Relaxed structures: Ba2MnS3

The amount of Al in Ba2MnS3 was varied, by putting it in place of one Mn atom in cells of 48 and 24 atoms. In each cell the atoms and the lattice relaxed.

Ba2MnS3 (Pnma), spin-polarized, not the ground state, relaxed in HSE06:
{"group": "Pnma", "cell": {"a": 8.87, "b": 4.332, "c": 17.16}, "sites": [["Ba", "4c", 0.0821, 0.25, 0.7856], ["Ba", "4c", 0.2395, 0.25, 0.0433], ["Mn", "4c", 0.1255, 0.25, 0.3676], ["S", "4c", 0.0002, 0.25, 0.6], ["S", "4c", 0.1287, 0.75, 0.9273], ["S", "4c", 0.1791, 0.25, 0.2288]]}

Ba2MnS3 (Pnma), spin-polarized, not the ground state, relaxed in HISS:
{"group": "Pnma", "cell": {"a": 8.86, "b": 4.327, "c": 17.147}, "sites": [["Ba", "4c", 0.0817, 0.25, 0.7857], ["Ba", "4c", 0.2376, 0.25, 0.0438], ["Mn", "4c", 0.1244, 0.25, 0.3683], ["S", "4c", 0.002, 0.25, 0.5995], ["S", "4c", 0.1282, 0.75, 0.9273], ["S", "4c", 0.1791, 0.25, 0.2291]]}

Al substituting for Mn in Ba2MnS3 (Pnma), 12.5% Al, spin-polarized, not the ground state, relaxed in r2SCAN:
48
Lattice="0 -8.6152 0 8.8742 0 0.0042 0.0081 4.3076 17.1606" pbc="T T T"
Ba 2.169 -7.538 0.742
Ba 2.171 -3.231 0.738
S 7.739 -3.231 1.242
S 7.618 -7.538 1.291
S 4.548 -5.516 1.768
S 4.548 -0.945 1.768
Al 5.604 -7.538 2.295
Mn 5.625 -3.231 2.309
Ba 8.197 -5.354 3.685
Ba 8.197 -1.107 3.685
S 1.597 -7.538 3.913
S 1.629 -3.231 3.917
S 6.005 1.077 4.525
S 6.034 -3.231 4.657
Ba 3.703 -5.373 4.932
Ba 3.703 -1.088 4.932
Mn 1.133 -3.231 6.298
Mn 1.144 1.077 6.288
S 0.021 -5.39 6.834
S 0.021 -1.071 6.834
S 3.287 -3.231 7.33
S 3.312 1.077 7.308
Ba 6.59 -3.231 7.844
Ba 6.599 1.077 7.853
Ba 2.286 -5.388 9.342
Ba 2.286 -1.073 9.342
S 5.577 -5.39 9.837
S 5.577 -1.071 9.837
S 8.849 -3.231 10.303
S 8.848 1.077 10.3
Mn 7.737 -5.385 10.863
Mn 7.737 -1.077 10.863
Ba 5.154 -3.231 12.26
Ba 5.152 1.077 12.263
S 2.839 -5.386 12.527
S 2.839 -1.075 12.527
S 7.277 -1.074 13.228
S 7.277 3.228 13.228
Ba 0.717 -3.231 13.476
Ba 0.719 1.077 13.481
Mn 3.29 -1.085 14.886
Mn 3.29 3.238 14.886
S 4.415 -3.231 15.453
S 4.4 1.077 15.478
S 1.134 -1.084 15.932
S 1.134 3.237 15.932
Ba 6.723 -1.061 16.362
Ba 6.723 3.214 16.362

Al substituting for Mn in Ba2MnS3 (Pnma), 12.5% Al, spin-polarized, not the ground state, relaxed in PBEsol:
48
Lattice="0 -8.4823 0 8.6952 0 0.0008 0.0015 4.2412 16.8231" pbc="T T T"
Ba 2.125 -7.422 0.713
Ba 2.146 -3.181 0.717
S 7.508 -7.422 1.244
S 7.593 -3.181 1.216
S 4.449 -5.389 1.725
S 4.449 -0.972 1.725
Al 5.491 -7.422 2.243
Mn 5.522 -3.181 2.268
Ba 8.03 -5.271 3.609
Ba 8.03 -1.091 3.609
S 1.581 -7.422 3.831
S 1.6 -3.181 3.839
S 5.894 1.06 4.472
S 5.917 -3.181 4.57
Ba 3.623 -5.288 4.85
Ba 3.623 -1.074 4.85
Mn 1.119 -3.181 6.169
Mn 1.131 1.06 6.158
S 0.05 -5.307 6.696
S 0.05 -1.055 6.696
S 3.229 -3.181 7.187
S 3.251 1.06 7.169
Ba 6.485 -3.181 7.693
Ba 6.491 1.06 7.701
Ba 2.207 -5.305 9.156
Ba 2.207 -1.057 9.156
S 5.45 -5.306 9.644
S 5.45 -1.056 9.644
S 8.64 -3.181 10.107
S 8.639 1.06 10.103
Mn 7.566 -5.302 10.652
Mn 7.566 -1.06 10.652
Ba 5.05 -3.181 12.016
Ba 5.047 1.06 12.016
S 2.776 -5.3 12.276
S 2.776 -1.062 12.276
S 7.122 -1.056 12.967
S 7.122 3.177 12.967
Ba 0.701 -3.181 13.21
Ba 0.706 1.06 13.214
Mn 3.209 -1.068 14.587
Mn 3.209 3.189 14.587
S 4.299 -3.181 15.153
S 4.284 1.06 15.156
S 1.094 -1.063 15.609
S 1.094 3.184 15.609
Ba 6.557 -1.039 16.031
Ba 6.557 3.159 16.031

Al substituting for Mn in Ba2MnS3 (Pnma), 25% Al, spin-polarized, not the ground state, relaxed in r2SCAN:
24
Lattice="0 -4.3296 0 -8.8393 0 0 0.0001 0 -17.1223" pbc="T T T"
Ba -6.603 -3.247 -16.381
S -1.26 -3.247 -15.839
S -4.249 -1.082 -15.322
Al -3.286 -3.247 -14.836
Ba -0.668 -1.082 -13.458
S -7.24 -3.247 -13.229
S -2.86 -3.247 -12.601
Ba -5.181 -1.082 -12.196
Mn -7.719 -3.247 -10.849
S -8.832 -1.082 -10.318
S -5.552 -3.247 -9.83
Ba -2.273 -3.247 -9.283
Ba -6.57 -1.082 -7.81
S -3.291 -1.082 -7.312
S -0.031 -3.247 -6.846
Mn -1.133 -1.082 -6.286
Ba -3.709 -3.247 -4.894
S -6.017 -1.082 -4.619
S -1.589 -1.082 -3.924
Ba -8.121 -3.247 -3.668
Mn -5.57 -1.082 -2.266
S -4.449 -3.247 -1.694
S -7.713 -1.082 -1.187
Ba -2.153 -1.082 -0.819

Al substituting for Mn in Ba2MnS3 (Pnma), 25% Al, spin-polarized, not the ground state, relaxed in PBEsol:
24
Lattice="0 -4.2516 0 -8.6822 0 0.0001 0.0001 0 -16.8094" pbc="T T T"
Ba -6.521 -3.189 -16.108
S -1.198 -3.189 -15.566
S -4.207 -1.063 -15.057
Al -3.216 -3.189 -14.563
Ba -0.636 -1.063 -13.197
S -7.091 -3.189 -12.991
S -2.799 -3.189 -12.335
Ba -5.092 -1.063 -11.937
Mn -7.558 -3.189 -10.652
S -8.635 -1.063 -10.131
S -5.441 -3.189 -9.638
Ba -2.19 -3.189 -9.104
Ba -6.483 -1.063 -7.655
S -3.24 -1.063 -7.174
S -0.053 -3.189 -6.718
Mn -1.127 -1.063 -6.168
Ba -3.639 -3.189 -4.804
S -5.905 -1.063 -4.535
S -1.564 -1.063 -3.854
Ba -7.972 -3.189 -3.621
Mn -5.484 -1.063 -2.227
S -4.396 -3.189 -1.656
S -7.6 -1.063 -1.191
Ba -2.138 -1.063 -0.832
